Crystal record: Sr2LaTaSe6 (R-3)

This crystal was built from Ba2LaTaO6 (R-3) by replacing O by Se, then replacing Ba by Sr.

How was it computed?
Structure relaxed by r2SCAN in our DFT code. Also run on that structure: the hybrid HSE06 (VASP). Relaxed separately: PBEsol (our DFT code) and the machine-learned potential PET-OMat-S.

Computing times, on virtual CPUs of a shared AMD EPYC server
Method | k-points | One run
r2SCAN (our DFT code) | 5×5×5 | 66 s on 1 CPU
PBEsol (our DFT code) | 5×5×5 | 51 s on 1 CPU
r2SCAN+D3(BJ)-ATM (our DFT code) | 5×5×5 | 43 s on 1 CPU
TPSSh (VASP) | 3×3×3 | not given
HSE06 (VASP) | 3×3×3 | not given
PET-OMat-S | n/a | under 1 s on 1 CPU
One run is the wall time to compute the 10-atom cell from scratch, at fixed geometry with those k-points, plus any analysis of its bands, orbitals and charges, which differs between methods.

What does the calculation predict?
Property | Method and value
Band gap (eV) | r2SCAN gives 1.09, HSE06 gives 1.44, PBEsol gives 0.74
Formation energy (eV/atom) | r2SCAN gives −1.714, PBEsol gives −1.451, PET-OMat-S gives −1.468
Volume per atom (Å³) | r2SCAN gives 30.10, PBEsol gives 29.13, PET-OMat-S gives 30.48
Bulk modulus (GPa) | PBEsol gives 52, PET-OMat-S gives 48
Harmonic-mean hole mass (m_e) | r2SCAN gives 0.38, PBEsol gives 0.33
Shear modulus (GPa) | PBEsol gives 20, PET-OMat-S gives 19
Debye temperature from elasticity (K) | PBEsol gives 205, PET-OMat-S gives 204
Highest TO phonon at Γ (cm⁻¹) | r2SCAN gives 241, PBEsol gives 240, PET-OMat-S gives 232

In r2SCAN the gap is nearly direct; the valence edge is mainly Se p; the conduction edge is mainly Ta d. PBEsol in the program GPAW has no result, as it didn't converge within the allowed steps.

What is known of its stability?
At 0 K, r2SCAN finds no imaginary vibration at the zone centre.

Where are the atoms?
The crystal is trigonal, R-3 (No. 148, hexagonal axes), with a = 7.603 Å, c = 18.036 Å. Its sites are Se 18f (0.0339, 0.4152, 0.2484); Sr 6c (0, 0, 0.2845); La 3a (0, 0, 0); Ta 3b (0, 0, 1/2). Sr has 6 Se at 3.11 to 3.21 Å; La has 6 Se at 2.97 Å; Ta has 6 Se at 2.58 Å.